Crystal record: Ba2Y2Bi2S (I4/mmm)

The starting structure is a calculated one from the Alexandria database (agm004541603).

How was it computed?
The geometry is from r2SCAN (our DFT code, 500 eV cutoff) under symmetry constraints. Single-point runs followed with the hybrid HSE06 (our DFT code). Values from PBEsol (our DFT code) and the machine-learned potential PET-OMat-S follow a separate relaxation.

Computing times, on virtual CPUs of a shared AMD EPYC server
Method | k-points | One run
r2SCAN (our DFT code) | 8×8×8 | 82 s on 1 CPU
r2SCAN (VASP) | 8×8×8 | not given
PBEsol (our DFT code) | 8×8×8 | 48 s on 1 CPU
r2SCAN+SOC (our DFT code) | 8×8×8 | 1.9 min on 2 CPUs
HSE06 (our DFT code) | 8×8×8 | 71 s on 16 CPUs
HSE12s (our DFT code) | 8×8×8 | 44 s on 16 CPUs
PET-OMat-S | n/a | under 1 s on 1 CPU
One run is the wall time to compute the 7-atom cell from scratch, at fixed geometry with those k-points, plus any analysis of its bands, orbitals and charges, which differs between methods.

The formation energy's elemental references include the S8 molecule. HSE06 tends to make a metal's bands too wide and its moments too large, so a GGA is often nearer to measurement. The density of states is a broadened average over interpolated bands, and can be 20% or more from the value at the Fermi level itself.

What does the calculation predict?
Property | r2SCAN | HSE06 | PBEsol | PET-OMat-S
Formation energy (eV/atom) | −1.399 | n/a | −1.249 | −1.158
Volume per atom (Å³) | 34.97 | n/a | 33.63 | 35.60
Bulk modulus (GPa) | n/a | n/a | 44 | 37
Density of states at E_F (states/eV per atom) | 0.97 | 0.89 | 0.95 | n/a
Shear modulus (GPa) | n/a | n/a | 22 | 16
Debye temperature from elasticity (K) | n/a | n/a | 191 | 165
Highest phonon at Γ (cm⁻¹) | n/a | n/a | 393 | 363

It has no band gap in r2SCAN. It has none in HSE06 or HSE12s either.

What is known of its stability?
At 0 K, PBEsol finds no imaginary vibration at the zone centre.

Where are the atoms?
The crystal is tetragonal, I4/mmm (No. 139), with a = 5.222 Å, c = 17.951 Å. Its sites are S 2a (0, 0, 0); Y 4c (0, 1/2, 0); Ba 4e (0, 0, 0.1737); Bi 4e (0, 0, 0.3784).